Relaxed structures: SrZnC2N4

In SrZnC2N4, one N atom in 16 (site 2 of 3) was replaced by O, S or Se. All runs used one cell of 32 atoms, in which the atoms and the lattice relaxed.

SrZnC2N4 (P21/m), relaxed in HSE06:
{"group": "P2_1/m", "cell": {"a": 3.617, "b": 6.466, "c": 10.107, "beta": 100.3}, "sites": [["C", "2a", 0, 0, 0], ["C", "2e", 0.2706, 0.25, 0.5412], ["N", "2e", 0.2105, 0.25, 0.4212], ["N", "2e", 0.3337, 0.25, 0.6674], ["N", "4f", 0.0614, 0.0065, 0.1227], ["Sr", "2e", 0.3785, 0.75, 0.7571], ["Zn", "2e", 0.1199, 0.75, 0.2397]]}

SrZnC2N4 (P21/m), relaxed in PBEsol:
{"group": "P2_1/m", "cell": {"a": 3.574, "b": 6.328, "c": 10.128, "beta": 100.16}, "sites": [["C", "2a", 0, 0, 0], ["C", "2e", 0.2704, 0.25, 0.5408], ["N", "2e", 0.2099, 0.25, 0.4201], ["N", "2e", 0.3339, 0.25, 0.6677], ["N", "4f", 0.0617, 0.0065, 0.1234], ["Sr", "2e", 0.3785, 0.75, 0.7571], ["Zn", "2e", 0.1202, 0.75, 0.2404]]}

O substituting for N (site 2 of 3) in SrZnC2N4 (P21/m), 1 in 16, spin-polarized, relaxed in HSE06:
32
Lattice="7.2667 0.0548 0 3.6333 0.0274 -6.4726 1.8933 9.881 0" pbc="T T T"
N 7.25 1.288 -6.449
N 10.925 1.274 -6.428
Sr 9.088 2.45 -4.891
N 7.265 4.194 -4.889
C 7.318 5.385 -4.859
C 10.952 5.412 -4.85
N 10.994 6.666 -4.886
Zn 9.167 7.573 -4.876
Sr 5.455 2.423 -4.818
N 3.631 4.166 -4.819
N 7.361 6.639 -4.823
Zn 5.534 7.546 -4.833
N 7.292 1.247 -3.281
N 3.616 1.261 -3.26
C 3.637 0.043 -3.219
N 5.549 8.701 -3.179
N 9.161 8.687 -3.184
C 9.172 9.909 -3.232
Zn 7.288 2.422 -1.618
Zn 3.599 2.487 -1.618
N 5.457 3.314 -1.618
N 1.772 3.37 -1.618
C 5.485 4.566 -1.618
C 8.76 4.659 -1.618
O 2.088 5.711 -1.618
N 5.51 5.76 -1.618
Sr 7.373 7.447 -1.618
Sr 3.742 7.527 -1.618
N 1.894 8.633 -0.052
N 5.549 8.701 -0.057
C 3.637 0.043 -0.017
C 1.905 9.854 -0.004

O substituting for N (site 2 of 3) in SrZnC2N4 (P21/m), 1 in 16, spin-polarized, relaxed in PBEsol:
32
Lattice="7.1847 0.0788 0 3.5924 0.0394 -6.3366 1.9042 9.9044 0" pbc="T T T"
N 7.181 1.323 -6.315
N 10.827 1.319 -6.293
Sr 8.997 2.484 -4.795
N 7.187 4.212 -4.797
C 7.251 5.413 -4.759
N 10.892 6.715 -4.789
Zn 9.08 7.608 -4.777
Sr 5.405 2.444 -4.71
N 3.595 4.173 -4.708
C 10.844 5.452 -4.746
N 7.299 6.676 -4.716
Zn 5.488 7.568 -4.728
N 3.588 1.284 -3.19
N 7.235 1.28 -3.212
C 9.101 9.956 -3.164
C 3.597 0.055 -3.15
N 5.509 8.727 -3.109
N 9.066 8.725 -3.118
Zn 3.568 2.512 -1.584
Zn 7.22 2.455 -1.584
N 5.408 3.331 -1.584
N 1.753 3.388 -1.584
C 5.437 4.593 -1.584
C 8.679 4.715 -1.584
O 2.112 5.735 -1.584
N 5.458 5.797 -1.584
Sr 7.311 7.467 -1.584
Sr 3.721 7.568 -1.584
N 5.509 8.727 -0.059
C 3.597 0.055 -0.018
N 1.882 8.646 -0.05
C 1.917 9.877 -0.004

O substituting for N (site 2 of 3) in SrZnC2N4 (P21/m), 1 in 16, spin-polarized, relaxed in r2SCAN:
32
Lattice="7.2382 0.0747 0 3.6191 0.0373 -6.3721 1.9125 9.9196 0" pbc="T T T"
N 7.228 1.313 -6.354
N 10.898 1.308 -6.331
Sr 9.058 2.487 -4.819
N 7.234 4.235 -4.831
C 7.302 5.43 -4.792
C 10.922 5.467 -4.767
N 10.974 6.725 -4.812
Zn 5.531 7.583 -4.756
Zn 9.15 7.62 -4.802
Sr 5.439 2.45 -4.739
N 3.615 4.198 -4.727
N 7.355 6.688 -4.746
C 3.624 0.053 -3.167
N 3.609 1.276 -3.204
N 7.279 1.27 -3.228
C 9.163 9.967 -3.183
N 5.55 8.746 -3.131
N 9.136 8.742 -3.139
Zn 3.589 2.512 -1.593
Zn 7.272 2.451 -1.593
N 5.443 3.329 -1.593
N 1.768 3.384 -1.593
C 5.473 4.585 -1.593
C 8.738 4.703 -1.593
O 2.119 5.726 -1.593
N 5.502 5.783 -1.593
Sr 7.366 7.475 -1.593
Sr 3.747 7.566 -1.593
N 5.55 8.746 -0.055
C 3.624 0.053 -0.019
N 1.898 8.667 -0.047
C 1.924 9.893 -0.004

S substituting for N (site 2 of 3) in SrZnC2N4 (P21/m), 1 in 16, spin-polarized, relaxed in HSE06:
32
Lattice="7.3437 0.0259 -0.0024 3.674 0.0045 -6.5033 1.8722 9.9729 0.0122" pbc="T T T"
C 7.401 0.137 -6.361
C 10.951 0.127 -6.383
N 5.532 8.858 -6.438
N 9.235 8.892 -6.385
N 10.903 1.347 -6.317
N 7.437 1.358 -6.33
C 11.058 5.449 -5.052
N 7.36 6.713 -5.137
N 11.073 6.705 -5.137
N 3.687 4.233 -4.976
N 7.33 4.266 -4.969
C 7.345 5.456 -5.047
Sr 5.511 2.481 -4.774
Zn 5.531 7.605 -4.819
Zn 9.22 7.581 -4.785
Sr 9.178 2.515 -4.671
N 3.729 1.16 -3.206
N 7.294 1.185 -3.201
C 5.572 9.916 -3.157
C 9.201 9.938 -3.153
N 5.543 8.689 -3.112
N 9.236 8.714 -3.108
S 9.294 5.722 -2.338
N 5.483 3.384 -1.786
C 8.746 4.224 -1.776
C 5.514 4.638 -1.662
Zn 3.763 2.39 -1.562
N 1.846 3.053 -1.586
N 5.545 5.824 -1.556
Zn 7.208 2.365 -1.541
Sr 7.333 7.649 -1.398
Sr 3.782 7.686 -1.341

S substituting for N (site 2 of 3) in SrZnC2N4 (P21/m), 1 in 16, spin-polarized, relaxed in PBEsol:
32
Lattice="7.2419 0.0261 -0.0048 3.6252 0.0157 -6.3714 1.8462 9.9885 -0.0052" pbc="T T T"
N 5.462 8.885 -6.311
N 9.122 8.917 -6.258
C 10.796 0.147 -6.241
C 7.306 0.156 -6.22
N 7.331 1.389 -6.194
N 10.742 1.377 -6.177
N 7.264 6.733 -5.056
N 10.931 6.722 -5.069
C 7.244 5.467 -4.964
C 10.91 5.457 -4.986
N 3.63 4.231 -4.905
N 7.225 4.267 -4.883
Sr 5.43 2.489 -4.664
Zn 5.461 7.62 -4.734
Zn 9.102 7.59 -4.705
Sr 9.046 2.525 -4.551
N 3.675 1.166 -3.13
N 7.187 1.182 -3.125
N 5.472 8.691 -3.053
C 5.497 9.929 -3.099
C 9.074 9.942 -3.093
N 9.116 8.708 -3.047
S 9.187 5.738 -2.363
N 5.404 3.393 -1.784
C 8.618 4.265 -1.775
C 5.44 4.654 -1.651
N 1.802 3.076 -1.56
Zn 3.698 2.411 -1.527
Zn 7.106 2.384 -1.504
N 5.469 5.851 -1.542
Sr 7.243 7.657 -1.388
Sr 3.732 7.706 -1.326

S substituting for N (site 2 of 3) in SrZnC2N4 (P21/m), 1 in 16, spin-polarized, relaxed in r2SCAN:
32
Lattice="7.3036 0.0378 -0.0055 3.6566 0.0286 -6.4173 1.878 10.0069 -0.0165" pbc="T T T"
N 5.516 8.908 -6.371
C 7.379 0.167 -6.272
C 10.879 0.158 -6.293
N 9.208 8.952 -6.32
N 7.423 1.392 -6.246
N 10.824 1.382 -6.229
N 7.34 6.766 -5.085
N 11.032 6.76 -5.096
N 3.67 4.266 -4.967
C 7.312 5.505 -5.007
C 11.013 5.499 -5.031
N 7.286 4.309 -4.94
Zn 5.516 7.648 -4.78
Zn 9.189 7.629 -4.755
Sr 5.482 2.507 -4.738
Sr 9.13 2.566 -4.583
N 3.719 1.187 -3.154
N 7.252 1.205 -3.152
N 5.526 8.742 -3.1
N 9.201 8.759 -3.094
C 5.561 9.974 -3.141
C 9.165 9.988 -3.136
S 9.283 5.722 -2.328
N 5.453 3.413 -1.781
C 8.7 4.25 -1.737
C 5.493 4.671 -1.669
N 5.533 5.863 -1.58
Zn 3.744 2.42 -1.532
Zn 7.159 2.39 -1.511
N 1.825 3.055 -1.528
Sr 3.775 7.731 -1.364
Sr 7.316 7.687 -1.428

Se substituting for N (site 2 of 3) in SrZnC2N4 (P21/m), 1 in 16, spin-polarized, relaxed in HSE06:
32
Lattice="7.543 0.0323 -0.0439 3.81 0.0438 -6.5203 1.9306 9.8777 -0.0553" pbc="T T T"
C 11.162 0.094 -6.458
N 9.595 8.872 -6.524
C 7.671 0.214 -6.445
N 10.921 1.285 -6.367
N 7.667 1.436 -6.426
N 11.458 6.697 -5.278
N 11.326 4.249 -5.169
C 11.404 5.438 -5.222
N 7.651 6.703 -5.194
N 7.497 4.258 -5.056
C 7.579 5.447 -5.123
Sr 5.635 2.501 -4.918
Zn 9.562 7.541 -4.95
Zn 5.769 7.558 -4.926
Sr 9.397 2.584 -4.688
N 7.447 1.189 -3.262
C 9.459 9.847 -3.283
C 3.814 0.04 -3.206
N 3.799 1.261 -3.219
N 9.541 8.626 -3.24
N 5.758 8.691 -3.24
Se 9.646 5.508 -2.449
N 5.67 3.438 -1.952
C 5.721 4.681 -1.785
Zn 7.196 2.275 -1.565
Zn 3.978 2.476 -1.594
C 2.294 3.747 -1.602
N 5.757 5.863 -1.648
Sr 7.594 7.586 -1.515
Sr 3.946 7.668 -1.483
N 1.446 2.979 -1.198
N 1.989 8.705 -0.052

Se substituting for N (site 2 of 3) in SrZnC2N4 (P21/m), 1 in 16, spin-polarized, relaxed in PBEsol:
32
Lattice="7.4431 0.013 -0.05 3.7655 0.0378 -6.3782 1.88 9.8717 -0.0609" pbc="T T T"
N 5.742 8.755 -6.422
N 9.495 8.853 -6.375
C 11.007 0.086 -6.307
C 7.595 0.211 -6.292
N 7.562 1.443 -6.273
N 10.721 1.277 -6.215
N 11.32 6.667 -5.192
N 11.149 4.201 -5.106
C 11.251 5.399 -5.15
N 7.554 6.688 -5.103
N 7.369 4.225 -4.963
C 7.467 5.424 -5.031
Zn 9.45 7.5 -4.851
Sr 5.528 2.468 -4.821
Zn 5.7 7.539 -4.821
Sr 9.244 2.566 -4.541
N 7.299 1.158 -3.188
N 9.425 8.576 -3.165
N 5.69 8.664 -3.165
C 9.302 9.804 -3.211
C 3.771 0.028 -3.123
N 3.731 1.257 -3.133
Se 9.531 5.477 -2.439
N 5.573 3.438 -1.976
C 5.636 4.685 -1.783
C 2.247 3.743 -1.572
N 5.683 5.875 -1.627
Zn 7.06 2.27 -1.53
Zn 3.904 2.492 -1.55
Sr 7.506 7.578 -1.5
Sr 3.896 7.666 -1.449
N 1.4 2.946 -1.176
